Magnetic moments of Fe2S3O9 (P63/m)

The starting structure is that of Fe2Se3O9 (P63/m), with Se replaced by S.

VASP relaxed the atoms and the lattice in PBE+U, with PBE PAW potentials (O, S, Fe_pv), a 520 eV cutoff, Gaussian smearing of 0.05 eV, U = 5.3 eV on Fe d and 3×3×3 k-points along the computed cell's own vectors. r2SCAN was run once at that geometry, with no U, from the same starting spins. The spins are collinear and spin–orbit coupling is left out, so no moment has an orbital part. An atom's moment is the part within a sphere round it, so the atoms' moments needn't add up to the cell's. In a test, such moments on V to Ni lay typically 0.2 to 0.4 μB from measured ordered moments. In a test, a search of spin orders like the one below ended with antiparallel spins for three in four known antiferromagnets, and with parallel ones for seven in eight ferromagnets.

Computing times, on virtual CPUs of a shared server
Method | k-points | Work | Runs | Total CPU time
PBE+U (VASP) | 3×3×3 | 1 cell of 28 atoms, relaxed | 8 | 86 min
r2SCAN (VASP) | 3×3×3 | 1 cell of 28 atoms, fixed geometry | 1 | 26 min
A total includes any relaxation, mostly from another method's geometry, and further runs for band edges, spin states, other properties or references, whose cells and meshes can differ.

The PBE+U formation energy is against the pure elements, each relaxed by the same method but with no U on Fe. It includes the fitted corrections of Wang et al. (2021) that the Materials Project uses: −0.687 eV for each O and −2.256 eV for each Fe. In a test on known compounds, such values lay typically 0.05 eV per atom from measured enthalpies, and over 0.18 in one case of ten. It doesn't show whether the crystal is stable against other compounds.

The crystal is hexagonal (P63/m). Its 28-atom cell in JSON:
{"lattice_angstrom": [[7.9519, 0.0, 0.0], [-3.976, 6.8866, 0.0], [0.0, 0.0, 7.3674]], "species": ["O", "O", "O", "O", "O", "O", "O", "O", "O", "O", "O", "O", "O", "O", "O", "O", "O", "O", "S", "S", "S", "S", "S", "S", "Fe", "Fe", "Fe", "Fe"], "fractional": [[0.265, 0.4244, 0.0825], [0.8406, 0.265, 0.5825], [0.5756, 0.8406, 0.0825], [0.735, 0.5756, 0.5825], [0.1594, 0.735, 0.0825], [0.4244, 0.1594, 0.5825], [0.735, 0.5756, 0.9175], [0.1594, 0.735, 0.4175], [0.4244, 0.1594, 0.9175], [0.265, 0.4244, 0.4175], [0.8406, 0.265, 0.9175], [0.5756, 0.8406, 0.4175], [0.8771, 0.4885, 0.25], [0.3886, 0.8771, 0.75], [0.5115, 0.3886, 0.25], [0.1229, 0.5115, 0.75], [0.6114, 0.1229, 0.25], [0.4885, 0.6114, 0.75], [0.2853, 0.3227, 0.25], [0.9626, 0.2853, 0.75], [0.6773, 0.9626, 0.25], [0.7147, 0.6773, 0.75], [0.0374, 0.7147, 0.25], [0.3227, 0.0374, 0.75], [0.3333, 0.6667, 0.9544], [0.6667, 0.3333, 0.4544], [0.6667, 0.3333, 0.0456], [0.3333, 0.6667, 0.5456]]}

Spin moments in μB, in the same order of atoms:
PBE+U: 0.08 0.08 0.08 0.08 0.08 0.08 −0.08 −0.08 −0.08 −0.08 −0.08 −0.08 0.00 0.00 0.00 0.00 0.00 0.00 0.00 0.00 0.00 0.00 0.00 0.00 4.29 4.29 −4.29 −4.29
r2SCAN: 0.10 0.10 0.10 0.10 0.10 0.10 −0.10 −0.10 −0.10 −0.10 −0.10 −0.10 0.00 0.00 0.00 0.00 0.00 0.00 0.00 0.00 0.00 0.00 0.00 0.00 4.13 4.13 −4.13 −4.13

Net spin moment of the 28-atom cell: PBE+U gives 0.00 μB, r2SCAN gives 0.00 μB
Formation energy: PBE+U gives −1.636 eV/atom
Volume: PBE+U gives 14.41 Å³ per atom

In PBE+U the state given has antiparallel spins that cancel, and a gap at the computed k-points. Its spins started with sizes of 5 μB on Fe. The crystal was first relaxed from a start with parallel spins, and two other patterns of signs were then tried at that geometry. The lower lay 33 meV per atom of Fe below the first state, so it was relaxed in its turn and is the one given. The first had parallel spins, with a net moment of 20.00 μB for this cell. An order that wasn't tried may lie lower. The relaxation kept the symmetry of the atoms and their starting spins. Any distortions of under 0.02 Å were then averaged out.